Crystal record: GaAl3P3Bi (R3m)

GaAl3P3Bi was built from GaAl3P3Sb (R3m; itself made from AlP by substitution) by replacing Sb by Bi.

Method
The geometry is from HSE06 (our DFT code, 420 eV cutoff) under symmetry constraints. Values from r2SCAN (our DFT code) and the hybrid HISS+SOC (our DFT code) follow a separate relaxation.

Computing times, on virtual CPUs of a shared Intel Xeon server
Method | k-points | One run
HSE06 (our DFT code) | 4×4×4 | 3.1 min on 1 CPU
r2SCAN (our DFT code) | 4×4×4 | 43 s on 1 CPU
TPSS (VASP) | 4×4×4 | not given
TASK (VASP) | 4×4×4 | not given
HISS+SOC (our DFT code) | 3×3×3 | 3.4 min on 8 CPUs
One run is the wall time to compute the 8-atom cell from scratch, at fixed geometry with those k-points, plus any analysis of its bands, orbitals and charges, which differs between methods. Semilocal runs correct the energies, forces and stresses of HISS+SOC (our DFT code) for a coarse k-mesh, and a single run's time leaves them out.

The formation energy's elemental references include orthorhombic P. HISS is a doubly range-separated hybrid on PBE, with exact exchange only at middle range.

Structure
Trigonal, R3m (No. 160, hexagonal axes), with a = 8.041 Å, c = 9.827 Å
Al 9b (0.3557, 0.1779, 0.162)
P 9b (0.0002, 0.5001, 0.251)
Ga 3a (0, 0, 0.513)
Bi 3a (0, 0, 0.247)

Properties
Property | Method and value
Band gap (eV) | HSE06 gives 0.79, r2SCAN gives 0.51, HISS+SOC gives 0.75
Formation energy (eV/atom) | HSE06 gives −0.420, r2SCAN gives −0.419
Volume per atom (Å³) | HSE06 gives 22.93, r2SCAN gives 22.96, HISS+SOC gives 22.59
Bulk modulus (GPa) | HSE06 gives 75, r2SCAN gives 74, HISS+SOC gives 80
Harmonic-mean electron mass (m_e) | HSE06 gives 0.242, r2SCAN gives 0.254, HISS+SOC gives 0.258
Harmonic-mean hole mass (m_e) | HSE06 gives 0.27, r2SCAN gives 0.24, HISS+SOC gives 0.23

In HSE06 the gap is direct. PBEsol in our DFT code disagrees on the band gap, giving 0.15 eV. LDA in the program GPAW disagrees on the band gap, giving 0.19 eV.

Stability
At 0 K, PBEsol in our DFT code finds no imaginary vibration at the zone centre.